Relaxed structures: BaSr4Ca

Films of BaSr4Ca were cut with (110) or (101) faces. Each has the bulk's composition, and bare surfaces. The in-plane lattice was held at the bulk's, and all atoms relaxed.

The (110) surface of BaSr4Ca (P4/mmm), 13.3 Å film, relaxed in r2SCAN:
24
Lattice="13.974 0 0 0 6.8795 0 0 0 22.9796" pbc="T T F"
Sr 4.822 3.44 5.929
Sr 9.152 3.44 5.929
Ba 0 3.44 5.981
Sr 2.566 0 6.644
Sr 11.408 0 6.644
Ca 6.987 0 6.76
Ca 6.987 3.44 9.258
Sr 2.506 3.44 9.414
Sr 11.469 3.44 9.414
Ba 0 0 9.959
Sr 4.86 0 10.127
Sr 9.114 0 10.127
Sr 4.86 3.44 12.853
Sr 9.114 3.44 12.853
Ba 0 3.44 13.021
Sr 2.506 0 13.566
Sr 11.469 0 13.566
Ca 6.987 0 13.721
Ca 6.987 3.44 16.22
Sr 2.566 3.44 16.335
Sr 11.408 3.44 16.335
Ba 0 0 16.998
Sr 4.822 0 17.05
Sr 9.152 0 17.05

The (110) surface of BaSr4Ca (P4/mmm), 13.3 Å film, relaxed in PBEsol (doubtful: this method may have relaxed the cell to another structure than the given one):
24
Lattice="13.7068 0 0 0 6.6519 0 0 0 22.9796" pbc="T T F"
Ba 0 3.326 6.349
Sr 2.432 0 6.64
Sr 11.275 0 6.64
Sr 4.719 3.326 6.605
Sr 8.988 3.326 6.605
Ca 6.853 0 6.847
Sr 2.333 3.326 9.74
Sr 11.374 3.326 9.74
Ba 0 0 9.843
Ca 6.853 3.326 9.778
Sr 4.67 0 9.944
Sr 9.037 0 9.944
Sr 4.67 3.326 13.036
Sr 9.037 3.326 13.036
Ba 0 3.326 13.137
Sr 2.333 0 13.24
Ca 6.853 0 13.202
Sr 11.374 0 13.24
Ca 6.853 3.326 16.133
Sr 2.432 3.326 16.34
Sr 11.275 3.326 16.34
Sr 4.719 0 16.375
Sr 8.988 0 16.375
Ba 0 0 16.631

The (101) surface of BaSr4Ca (P4/mmm), 13.3 Å film, relaxed in r2SCAN:
18
Lattice="14.7964 0 0 0 4.8645 0 0 0 24.9737" pbc="T T F"
Sr 2.061 2.432 6.44
Sr 8.583 0 6.489
Ba 13.177 0 7.505
Ca 5.815 2.432 8.232
Sr 10.098 2.432 9.466
Sr 2.96 0 9.63
Sr 14.656 2.432 10.768
Sr 7.175 0 11.108
Ba 11.675 0 12.487
Ca 4.277 2.432 12.487
Sr 1.379 0 13.866
Sr 8.695 2.432 14.206
Sr 5.594 0 15.344
Sr 13.252 2.432 15.508
Ca 2.739 2.432 16.742
Ba 10.174 0 17.469
Sr 14.768 0 18.485
Sr 6.493 2.432 18.534

The (101) surface of BaSr4Ca (P4/mmm), 13.3 Å film, relaxed in PBEsol:
18
Lattice="14.4914 0 0 0 4.7036 0 0 0 24.9737" pbc="T T F"
Sr 8.419 0 6.641
Sr 1.927 2.352 6.599
Ba 12.879 0 7.685
Ca 5.671 2.352 8.355
Sr 9.884 2.352 9.563
Sr 2.862 0 9.712
Sr 14.333 2.352 10.829
Sr 7.031 0 11.156
Ba 11.435 0 12.487
Ca 4.189 2.352 12.487
Sr 1.346 0 13.818
Sr 8.536 2.352 14.145
Sr 5.516 0 15.262
Sr 12.985 2.352 15.41
Ca 2.707 2.352 16.619
Ba 9.99 0 17.289
Sr 14.45 0 18.333
Sr 6.451 2.352 18.375
